Relaxed structures from a DFT study of GaAs (F-43m) with Cd on 3.7% of the Ga sites (8.1×10²⁰ cm⁻³); periodic array of neutral dopants, at the undoped r2SCAN lattice

They can include metastable forms, forms that only their symmetry keeps from distorting, and reference structures, such as a clean host or a free molecule. Many lattices were held, and may come from another functional.

A doped cell (CdGa26As27), relaxed in r2SCAN on the undoped crystal's lattice:
{"group": "F-43m", "cell": {"a": 17.004}, "sites": [["As", "4c", 0.25, 0.25, 0.25], ["As", "16e", 0.0833, 0.0833, 0.5833], ["As", "16e", 0.087, 0.087, 0.913], ["As", "24g", 0.0833, 0.25, 0.75], ["As", "48h", 0.0834, 0.2496, 0.0834], ["Cd", "4a", 0, 0, 0], ["Ga", "16e", 0.1666, 0.1666, 0.3334], ["Ga", "16e", 0.1667, 0.1667, 0.6667], ["Ga", "24f", 0, 0, 0.333], ["Ga", "48h", 0.0009, 0.167, 0.833]]}
